Relaxed structures: Sb2Se3

In Sb2Se3, one Sb atom in 16 (3-fold site) was replaced by Ti or Hg. All runs used one cell of 40 atoms, in which the atoms and the lattice relaxed.

Sb2Se3 (Pnma), relaxed in r2SCAN+D3(BJ) (VASP):
{"group": "Pnma", "cell": {"a": 11.997, "b": 3.983, "c": 11.547}, "sites": [["Sb", "4c", 0.0293, 0.75, 0.3289], ["Sb", "4c", 0.1453, 0.25, 0.0383], ["Se", "4c", 0.0529, 0.75, 0.8706], ["Se", "4c", 0.1277, 0.25, 0.4463], ["Se", "4c", 0.2106, 0.75, 0.1943]]}

Ti substituting for Sb (3-fold site) in Sb2Se3 (Pnma), 1 in 16, spin-polarized, relaxed in r2SCAN+D3(BJ) (VASP):
40
Lattice="0 -7.962 0 12.0903 0 -0.0136 -0.0139 3.981 11.2527" pbc="T T T"
Sb 1.766 -5.022 0.589
Se 7.575 -4.989 0.555
Se 7.575 -0.983 0.555
Sb 1.766 -0.949 0.589
Se 11.513 -5.161 1.768
Se 11.513 -0.81 1.768
Sb 6.322 -6.967 1.877
Sb 6.374 -2.986 1.88
Se 2.553 -2.986 2.311
Se 2.557 -6.967 2.372
Se 8.587 -2.986 3.42
Se 8.549 0.995 3.407
Ti 0.283 0.995 3.591
Sb 0.278 -2.986 3.711
Se 5.404 -4.974 4.125
Se 5.404 -0.998 4.125
Se 1.455 -5.031 4.999
Se 1.455 -0.94 4.999
Sb 7.773 -4.977 5.189
Sb 7.773 -0.995 5.189
Se 10.735 0.995 5.887
Sb 4.222 -2.986 6.044
Sb 4.241 0.995 6.03
Se 10.549 -2.986 6.265
Se 6.609 -2.986 7.114
Se 6.622 0.995 7.107
Sb 11.943 -4.995 7.321
Sb 11.943 -0.977 7.321
Se 3.454 -4.983 7.821
Se 3.454 -0.988 7.821
Se 9.572 -0.951 8.952
Se 9.572 2.941 8.952
Sb 5.671 -0.991 9.348
Sb 5.671 2.982 9.348
Se 0.669 -2.986 9.794
Se 0.633 0.995 9.947
Se 4.449 -2.986 10.665
Sb 10.346 -2.986 10.675
Se 4.438 0.995 10.691
Sb 10.256 0.995 10.661

Ti substituting for Sb (3-fold site) in Sb2Se3 (Pnma), 1 in 16, spin-polarized, relaxed in rev-vdW-DF2 (VASP):
40
Lattice="0 -8.0405 0 11.8763 0 -0.0131 -0.0133 4.0202 11.2094" pbc="T T T"
Se 7.473 -5.031 0.547
Se 7.473 -0.999 0.547
Sb 1.799 -5.068 0.577
Sb 1.799 -0.962 0.577
Se 11.26 -5.215 1.732
Se 11.26 -0.815 1.732
Sb 6.157 -7.035 1.861
Sb 6.182 -3.015 1.881
Se 2.543 -3.015 2.319
Se 2.475 -7.035 2.412
Se 8.506 -3.015 3.363
Se 8.511 1.005 3.35
Ti 0.128 1.005 3.607
Sb 0.188 -3.015 3.754
Se 5.299 -5.031 4.074
Se 5.299 -0.999 4.074
Se 1.422 -5.132 4.928
Se 1.422 -0.898 4.928
Sb 7.726 -5.026 5.152
Sb 7.726 -1.004 5.152
Se 10.532 1.005 5.884
Sb 4.095 -3.015 6.008
Sb 4.117 1.005 6.008
Se 10.351 -3.015 6.257
Se 6.531 -3.015 7.086
Se 6.552 1.005 7.102
Sb 11.763 -5.042 7.401
Sb 11.763 -0.988 7.401
Se 3.34 -5.025 7.809
Se 3.34 -1.005 7.809
Se 9.351 -0.956 8.911
Se 9.351 2.966 8.911
Sb 5.66 -0.999 9.3
Sb 5.66 3.01 9.3
Se 0.676 -3.015 9.71
Se 0.66 1.005 9.832
Se 4.358 -3.015 10.632
Se 4.347 1.005 10.631
Sb 10.125 -3.015 10.718
Sb 10.042 1.005 10.652

Hg substituting for Sb (3-fold site) in Sb2Se3 (Pnma), 1 in 16, relaxed in r2SCAN+D3(BJ) (VASP):
40
Lattice="0 -8.0064 0 12.2046 0 0.1065 0.1042 4.0032 11.2746" pbc="T T T"
Sb 1.699 -5.007 0.45
Sb 1.699 -0.997 0.45
Se 7.669 -5.014 0.619
Se 7.669 -0.991 0.619
Se 11.506 -5.04 1.512
Se 11.506 -0.965 1.512
Sb 6.464 -3.002 1.94
Sb 6.449 -7.006 1.982
Se 2.399 -7.006 2.205
Se 2.541 -3.002 2.158
Se 8.695 -3.002 3.463
Se 8.679 1.001 3.461
Sb 0.415 -3.002 3.913
Hg 0.554 1.001 4.111
Se 5.527 -5.002 4.204
Se 5.527 -1.003 4.204
Sb 7.917 -4.993 5.244
Se 1.753 -4.798 5.216
Se 1.753 -1.207 5.216
Sb 7.917 -1.012 5.244
Sb 4.387 -3.002 6.146
Sb 4.404 1.001 6.143
Se 10.806 1.001 6.062
Se 10.685 -3.002 6.285
Se 6.822 -3.002 7.202
Se 6.786 1.001 7.187
Sb 11.908 -4.988 7.643
Sb 11.908 -1.017 7.643
Se 3.633 -5.008 7.927
Se 3.633 -0.997 7.927
Se 9.69 -0.954 9.097
Se 9.69 2.956 9.097
Sb 5.868 -1.014 9.416
Sb 5.868 3.016 9.416
Se 0.676 -3.002 9.63
Se 0.675 1.001 9.701
Se 4.651 -3.002 10.767
Se 4.684 1.001 10.756
Sb 10.54 -3.002 10.914
Sb 10.517 1.001 10.941

Hg substituting for Sb (3-fold site) in Sb2Se3 (Pnma), 1 in 16, relaxed in rev-vdW-DF2 (VASP):
40
Lattice="0 -8.0633 0 12.0911 0 0.0934 0.0916 4.0316 11.2221" pbc="T T T"
Sb 1.745 -5.039 0.448
Sb 1.745 -1.008 0.448
Se 7.615 -5.054 0.602
Se 7.615 -0.994 0.602
Se 11.41 -5.08 1.56
Se 11.41 -0.968 1.56
Sb 6.322 -3.024 1.919
Sb 6.301 -7.055 1.968
Se 2.468 -7.055 2.23
Se 2.589 -3.024 2.195
Se 8.653 -3.024 3.396
Se 8.625 1.008 3.396
Sb 0.342 -3.024 3.85
Hg 0.455 1.008 4.001
Se 5.437 -5.032 4.141
Se 5.437 -1.015 4.141
Sb 7.876 -5.028 5.195
Se 1.742 -4.84 5.18
Se 1.742 -1.207 5.18
Sb 7.876 -1.019 5.195
Se 10.659 1.008 6.022
Sb 4.271 -3.024 6.115
Sb 4.301 1.008 6.119
Se 10.546 -3.024 6.243
Se 6.77 -3.024 7.195
Se 6.738 1.008 7.172
Sb 11.85 -5.026 7.592
Sb 11.85 -1.022 7.592
Se 3.534 -5.047 7.914
Se 3.534 -1 7.914
Se 9.557 -0.958 9.043
Se 9.557 2.974 9.043
Sb 5.87 -1.024 9.362
Sb 5.87 3.04 9.362
Se 0.704 -3.024 9.589
Se 0.7 1.008 9.656
Se 4.556 -3.024 10.706
Se 4.594 1.008 10.695
Sb 10.394 -3.024 10.848
Sb 10.392 1.008 10.922
